Crystal record: Hf3Pt2SSe9 (P3m1)

This crystal was built from Hf3Zr2SSe9 (P3m1; itself made from HfSe2 by substitution) by replacing Zr by Pt.

Method
We optimised the atoms and lattice with plane-wave r2SCAN+rVV10 in our DFT code, keeping the symmetry. We then ran the hybrid HSE06 (our DFT code) on the result. For comparison we relaxed it with rVV10 (our DFT code).

Computing times, on virtual CPUs of a shared AMD EPYC server
Method | k-points | One run
r2SCAN+rVV10 (our DFT code) | 10×10×1 | 79 s on 2 CPUs
rVV10 (our DFT code) | 10×10×1 | 87 s on 1 CPU
r2SCAN+rVV10+SOC (our DFT code) | 10×10×1 | 60 s on 6 CPUs
HSE06 (our DFT code) | 6×6×1 | 70 s on 4 CPUs
DD-r2SCANH (our DFT code) | 6×6×1 | 59 s on 6 CPUs
One run is the wall time to compute the 15-atom cell from scratch, at fixed geometry with those k-points, plus any analysis of its bands, orbitals and charges, which differs between methods. One run of DD-r2SCANH (our DFT code) leaves out the run for its permittivity.

Spin-orbit coupling is left out of the properties listed below, though the crystal holds Pt. The formation energy's elemental references include the S8 molecule.

Structure
The crystal is trigonal (P3m1). Its primitive cell in POSCAR format:
Hf3Pt2SSe9
1.0
3.7179 0 0
-1.8589 3.2198 0
0 0 29.5728
S Se Pt Hf
1 9 2 3
Direct
0.3333 0.6667 0.0502
0.6667 0.3333 0.1514
0.6667 0.3333 0.3411
0.3333 0.6667 0.2396
0.6667 0.3333 0.5519
0.3333 0.6667 0.4475
0.6667 0.3333 0.7598
0.3333 0.6667 0.6583
0.6667 0.3333 0.9497
0.3333 0.6667 0.848
0 0 0.1956
0 0 0.8039
0 0 0.0037
0 0 0.3943
0 0 0.6051

Stability
At 0 K, r2SCAN+rVV10 finds no imaginary vibration at the zone centre.

Properties
Property | Method and value
Band gap (eV) | r2SCAN+rVV10 gives 0.47, HSE06 gives 0.77, rVV10 gives 0.13
Formation energy (eV/atom) | r2SCAN+rVV10 gives −1.134, rVV10 gives −0.942
Volume per atom (Å³) | r2SCAN+rVV10 gives 23.60, rVV10 gives 24.22
Bulk modulus (GPa) | rVV10 gives 39

In r2SCAN+rVV10 the gap is indirect; the valence edge is mainly Se p; the conduction edge is mainly Hf d. VdW-DF2 in the program VASP disagrees on the volume per atom, giving 26.62 Å³. LDA in the program VASP disagrees on the volume per atom, giving 21.79 Å³.